Relaxed structures: Ti4NiCu

In Ti4NiCu, one Ni atom in 4 was replaced by Mn, Co or Zn. All runs used one cell of 24 atoms, in which the atoms and the lattice relaxed.

Mn substituting for Ni in Ti4NiCu (P4/mmm), 1 in 4, relaxed in r2SCAN:
{"group": "I4/mmm", "cell": {"a": 5.915, "c": 20.334}, "sites": [["Cu", "8f", 0.25, 0.25, 0.25], ["Mn", "2a", 0, 0, 0], ["Ni", "2b", 0, 0, 0.5], ["Ni", "4c", 0, 0.5, 0], ["Ti", "4e", 0, 0, 0.1658], ["Ti", "4e", 0, 0, 0.3335], ["Ti", "8g", 0, 0.5, 0.1668], ["Ti", "16m", 0.2478, 0.2478, 0.0749]]}

Mn substituting for Ni in Ti4NiCu (P4/mmm), 1 in 4, relaxed in PBEsol:
{"group": "I4/mmm", "cell": {"a": 5.873, "c": 20.128}, "sites": [["Cu", "8f", 0.25, 0.25, 0.25], ["Mn", "2a", 0, 0, 0], ["Ni", "2b", 0, 0, 0.5], ["Ni", "4c", 0, 0.5, 0], ["Ti", "4e", 0, 0, 0.1658], ["Ti", "4e", 0, 0, 0.3335], ["Ti", "8g", 0, 0.5, "1/6"], ["Ti", "16m", 0.2478, 0.2478, 0.075]]}

Mn substituting for Ni in Ti4NiCu (P4/mmm), 1 in 4, relaxed in r2SCAN+rVV10:
{"group": "I4/mmm", "cell": {"a": 5.898, "c": 20.269}, "sites": [["Cu", "8f", 0.25, 0.25, 0.25], ["Mn", "2a", 0, 0, 0], ["Ni", "2b", 0, 0, 0.5], ["Ni", "4c", 0, 0.5, 0], ["Ti", "4e", 0, 0, 0.166], ["Ti", "4e", 0, 0, 0.3334], ["Ti", "8g", 0, 0.5, 0.1669], ["Ti", "16m", 0.2479, 0.2479, 0.075]]}

Co substituting for Ni in Ti4NiCu (P4/mmm), 1 in 4, relaxed in r2SCAN:
{"group": "I4/mmm", "cell": {"a": 5.922, "c": 20.25}, "sites": [["Co", "2a", 0, 0, 0], ["Cu", "8f", 0.25, 0.25, 0.25], ["Ni", "2b", 0, 0, 0.5], ["Ni", "4c", 0, 0.5, 0], ["Ti", "4e", 0, 0, 0.1661], ["Ti", "4e", 0, 0, 0.3333], ["Ti", "8g", 0, 0.5, 0.1666], ["Ti", "16m", 0.2489, 0.2489, 0.0751]]}

Co substituting for Ni in Ti4NiCu (P4/mmm), 1 in 4, relaxed in PBEsol:
{"group": "I4/mmm", "cell": {"a": 5.886, "c": 20.012}, "sites": [["Co", "2a", 0, 0, 0], ["Cu", "8f", 0.25, 0.25, 0.25], ["Ni", "2b", 0, 0, 0.5], ["Ni", "4c", 0, 0.5, 0], ["Ti", "4e", 0, 0, 0.1661], ["Ti", "4e", 0, 0, 0.3334], ["Ti", "8g", 0, 0.5, 0.1665], ["Ti", "16m", 0.2489, 0.2489, 0.0753]]}

Co substituting for Ni in Ti4NiCu (P4/mmm), 1 in 4, relaxed in r2SCAN+rVV10:
{"group": "I4/mmm", "cell": {"a": 5.905, "c": 20.187}, "sites": [["Co", "2a", 0, 0, 0], ["Cu", "8f", 0.25, 0.25, 0.25], ["Ni", "2b", 0, 0, 0.5], ["Ni", "4c", 0, 0.5, 0], ["Ti", "4e", 0, 0, 0.1663], ["Ti", "4e", 0, 0, 0.3332], ["Ti", "8g", 0, 0.5, 0.1667], ["Ti", "16m", 0.2489, 0.2489, 0.0752]]}

Zn substituting for Ni in Ti4NiCu (P4/mmm), 1 in 4, relaxed in r2SCAN:
{"group": "I4/mmm", "cell": {"a": 5.844, "c": 21.135}, "sites": [["Cu", "8f", 0.25, 0.25, 0.25], ["Ni", "2b", 0, 0, 0.5], ["Ni", "4c", 0, 0.5, 0], ["Ti", "4e", 0, 0, 0.167], ["Ti", "4e", 0, 0, 0.3307], ["Ti", "8g", 0, 0.5, 0.1684], ["Ti", "16m", 0.2461, 0.2461, 0.4216], ["Zn", "2a", 0, 0, 0]]}

Zn substituting for Ni in Ti4NiCu (P4/mmm), 1 in 4, relaxed in PBEsol:
{"group": "I4/mmm", "cell": {"a": 5.809, "c": 20.887}, "sites": [["Cu", "8f", 0.25, 0.25, 0.25], ["Ni", "2b", 0, 0, 0.5], ["Ni", "4c", 0, 0.5, 0], ["Ti", "4e", 0, 0, 0.1669], ["Ti", "4e", 0, 0, 0.3308], ["Ti", "8g", 0, 0.5, 0.1683], ["Ti", "16m", 0.2462, 0.2462, 0.4215], ["Zn", "2a", 0, 0, 0]]}

Zn substituting for Ni in Ti4NiCu (P4/mmm), 1 in 4, relaxed in r2SCAN+rVV10:
{"group": "I4/mmm", "cell": {"a": 5.832, "c": 21.031}, "sites": [["Cu", "8f", 0.25, 0.25, 0.25], ["Ni", "2b", 0, 0, 0.5], ["Ni", "4c", 0, 0.5, 0], ["Ti", "4e", 0, 0, 0.1671], ["Ti", "4e", 0, 0, 0.3306], ["Ti", "8g", 0, 0.5, 0.1685], ["Ti", "16m", 0.2462, 0.2462, 0.4217], ["Zn", "2a", 0, 0, 0]]}
